Relaxed structures: Hf6Zr2N

In Hf6Zr2N, one Hf atom in 24 was replaced by Mo, W or Pb. All runs used one cell of 36 atoms, in which the atoms and the lattice relaxed.

Hf6Zr2N (Fm-3m), relaxed in HSE06:
{"group": "Fm-3m", "cell": {"a": 9.044}, "sites": [["Hf", "24e", 0, 0, 0.2503], ["N", "4a", 0, 0, 0], ["Zr", "8c", 0.25, 0.25, 0.25]]}

Mo substituting for Hf in Hf6Zr2N (Fm-3m), 1 in 24, relaxed in r2SCAN:
{"group": "P4mm", "cell": {"a": 8.966, "c": 8.994}, "sites": [["Hf", "1a", 0, 0, 0.2504], ["Hf", "1a", 0, 0, 0.7485], ["Hf", "1b", 0.5, 0.5, 0.2471], ["Hf", "2c", 0, 0.5, 0.25], ["Hf", "2c", 0, 0.5, 0.7512], ["Hf", "4e", 0, 0.2497, 0.5014], ["Hf", "4e", 0, 0.2513, 0.9982], ["Hf", "4f", 0.2484, 0.5, 0.9996], ["Hf", "4f", 0.2509, 0.5, 0.5007], ["Mo", "1b", 0.5, 0.5, 0.7538], ["N", "1a", 0, 0, 0.9996], ["N", "1b", 0.5, 0.5, 0.9964], ["N", "2c", 0, 0.5, 0.5006], ["Zr", "4d", 0.2511, 0.2511, 0.2499], ["Zr", "4d", 0.2568, 0.2568, 0.7503]]}

Mo substituting for Hf in Hf6Zr2N (Fm-3m), 1 in 24, relaxed in PBEsol:
{"group": "P4mm", "cell": {"a": 8.872, "c": 8.867}, "sites": [["Hf", "1a", 0, 0, 0.2518], ["Hf", "1a", 0, 0, 0.7476], ["Hf", "1b", 0.5, 0.5, 0.247], ["Hf", "2c", 0, 0.5, 0.2492], ["Hf", "2c", 0, 0.5, 0.7519], ["Hf", "4e", 0, 0.2493, 0.5009], ["Hf", "4e", 0, 0.2511, 0.9986], ["Hf", "4f", 0.2483, 0.5, 0.9991], ["Hf", "4f", 0.2518, 0.5, 0.5019], ["Mo", "1b", 0.5, 0.5, 0.7534], ["N", "1a", 0, 0, 0.9997], ["N", "1b", 0.5, 0.5, 0.9949], ["N", "2c", 0, 0.5, 0.5002], ["Zr", "4d", 0.2509, 0.2509, 0.25], ["Zr", "4d", 0.256, 0.256, 0.7502]]}

Mo substituting for Hf in Hf6Zr2N (Fm-3m), 1 in 24, relaxed in HSE06:
{"group": "P4mm", "cell": {"a": 8.99, "c": 9.033}, "sites": [["Hf", "1a", 0, 0, 0.25], ["Hf", "1a", 0, 0, 0.749], ["Hf", "1b", 0.5, 0.5, 0.2471], ["Hf", "2c", 0, 0.5, 0.2504], ["Hf", "2c", 0, 0.5, 0.7511], ["Hf", "4e", 0, 0.25, 0.5012], ["Hf", "4e", 0, 0.2515, 0.9976], ["Hf", "4f", 0.2473, 0.5, 0.0007], ["Hf", "4f", 0.2497, 0.5, 0.4985], ["Mo", "1b", 0.5, 0.5, 0.7573], ["N", "1a", 0, 0, 0.9999], ["N", "1b", 0.5, 0.5, 0.997], ["N", "2c", 0, 0.5, 0.5015], ["Zr", "4d", 0.2512, 0.2512, 0.2498], ["Zr", "4d", 0.2583, 0.2583, 0.7507]]}

W substituting for Hf in Hf6Zr2N (Fm-3m), 1 in 24, relaxed in r2SCAN:
{"group": "P4mm", "cell": {"a": 8.976, "c": 8.969}, "sites": [["Hf", "1a", 0, 0, 0.2511], ["Hf", "1a", 0, 0, 0.7481], ["Hf", "1b", 0.5, 0.5, 0.2451], ["Hf", "2c", 0, 0.5, 0.2498], ["Hf", "2c", 0, 0.5, 0.7512], ["Hf", "4e", 0, 0.2501, 0.5008], ["Hf", "4e", 0, 0.251, 0.999], ["Hf", "4f", 0.2482, 0.5, 0.9986], ["Hf", "4f", 0.2524, 0.5, 0.5033], ["N", "1a", 0, 0, 0.9992], ["N", "1b", 0.5, 0.5, 0.9941], ["N", "2c", 0, 0.5, 0.5002], ["W", "1b", 0.5, 0.5, 0.7534], ["Zr", "4d", 0.2512, 0.2512, 0.2496], ["Zr", "4d", 0.2567, 0.2567, 0.7503]]}

W substituting for Hf in Hf6Zr2N (Fm-3m), 1 in 24, relaxed in PBEsol:
{"group": "P4mm", "cell": {"a": 8.877, "c": 8.856}, "sites": [["Hf", "1a", 0, 0, 0.2521], ["Hf", "1a", 0, 0, 0.7474], ["Hf", "1b", 0.5, 0.5, 0.2453], ["Hf", "2c", 0, 0.5, 0.2492], ["Hf", "2c", 0, 0.5, 0.7519], ["Hf", "4e", 0, 0.2496, 0.5005], ["Hf", "4e", 0, 0.251, 0.9991], ["Hf", "4f", 0.2481, 0.5, 0.9986], ["Hf", "4f", 0.2528, 0.5, 0.5036], ["N", "1a", 0, 0, 0.9995], ["N", "1b", 0.5, 0.5, 0.9933], ["N", "2c", 0, 0.5, 0.5], ["W", "1b", 0.5, 0.5, 0.7528], ["Zr", "4d", 0.251, 0.251, 0.2497], ["Zr", "4d", 0.2561, 0.2561, 0.7502]]}

W substituting for Hf in Hf6Zr2N (Fm-3m), 1 in 24, relaxed in HSE06:
{"group": "P4mm", "cell": {"a": 9.001, "c": 9.01}, "sites": [["Hf", "1a", 0, 0, 0.2501], ["Hf", "1a", 0, 0, 0.7489], ["Hf", "1b", 0.5, 0.5, 0.2445], ["Hf", "2c", 0, 0.5, 0.2503], ["Hf", "2c", 0, 0.5, 0.7505], ["Hf", "4e", 0, 0.2501, 0.5007], ["Hf", "4e", 0, 0.2514, 0.9992], ["Hf", "4f", 0.2476, 0.5, 0.999], ["Hf", "4f", 0.2519, 0.5, 0.5028], ["N", "1a", 0, 0, 0.9991], ["N", "1b", 0.5, 0.5, 0.9941], ["N", "2c", 0, 0.5, 0.5003], ["W", "1b", 0.5, 0.5, 0.7549], ["Zr", "4d", 0.2514, 0.2514, 0.2494], ["Zr", "4d", 0.2575, 0.2575, 0.7505]]}

Pb substituting for Hf in Hf6Zr2N (Fm-3m), 1 in 24, relaxed in r2SCAN:
{"group": "P4mm", "cell": {"a": 8.989, "c": 9.128}, "sites": [["Hf", "1a", 0, 0, 0.2474], ["Hf", "1a", 0, 0, 0.7509], ["Hf", "1b", 0.5, 0.5, 0.2643], ["Hf", "2c", 0, 0.5, 0.2479], ["Hf", "2c", 0, 0.5, 0.7484], ["Hf", "4e", 0, 0.2479, 0.5003], ["Hf", "4e", 0, 0.2496, 0.9975], ["Hf", "4f", 0.2416, 0.5, 0.4939], ["Hf", "4f", 0.2548, 0.5, 0.001], ["N", "1a", 0, 0, 0.0004], ["N", "1b", 0.5, 0.5, 0.0345], ["N", "2c", 0, 0.5, 0.4997], ["Pb", "1b", 0.5, 0.5, 0.724], ["Zr", "4d", 0.2491, 0.2491, 0.2526], ["Zr", "4d", 0.2543, 0.2543, 0.7513]]}

Pb substituting for Hf in Hf6Zr2N (Fm-3m), 1 in 24, relaxed in PBEsol:
{"group": "P4mm", "cell": {"a": 8.879, "c": 9.027}, "sites": [["Hf", "1a", 0, 0, 0.248], ["Hf", "1a", 0, 0, 0.7499], ["Hf", "1b", 0.5, 0.5, 0.2646], ["Hf", "2c", 0, 0.5, 0.2475], ["Hf", "2c", 0, 0.5, 0.7478], ["Hf", "4e", 0, 0.2464, 0.5002], ["Hf", "4e", 0, 0.2504, 0.9988], ["Hf", "4f", 0.2437, 0.5, 0.4956], ["Hf", "4f", 0.2537, 0.5, 0.0004], ["N", "1a", 0, 0, 0.9993], ["N", "1b", 0.5, 0.5, 0.0322], ["N", "2c", 0, 0.5, 0.4987], ["Pb", "1b", 0.5, 0.5, 0.7268], ["Zr", "4d", 0.2487, 0.2487, 0.2519], ["Zr", "4d", 0.2538, 0.2538, 0.7509]]}

Pb substituting for Hf in Hf6Zr2N (Fm-3m), 1 in 24, relaxed in HSE06:
{"group": "P4mm", "cell": {"a": 9.027, "c": 9.155}, "sites": [["Hf", "1a", 0, 0, 0.2496], ["Hf", "1a", 0, 0, 0.7544], ["Hf", "1b", 0.5, 0.5, 0.2642], ["Hf", "2c", 0, 0.5, 0.25], ["Hf", "2c", 0, 0.5, 0.7501], ["Hf", "4e", 0, 0.2492, 0.9954], ["Hf", "4e", 0, 0.2497, 0.4976], ["Hf", "4f", 0.2405, 0.5, 0.4923], ["Hf", "4f", 0.255, 0.5, 0.9981], ["N", "1a", 0, 0, 0.0056], ["N", "1b", 0.5, 0.5, 0.0366], ["N", "2c", 0, 0.5, 0.5027], ["Pb", "1b", 0.5, 0.5, 0.7245], ["Zr", "4d", 0.25, 0.25, 0.2541], ["Zr", "4d", 0.2536, 0.2536, 0.7523]]}
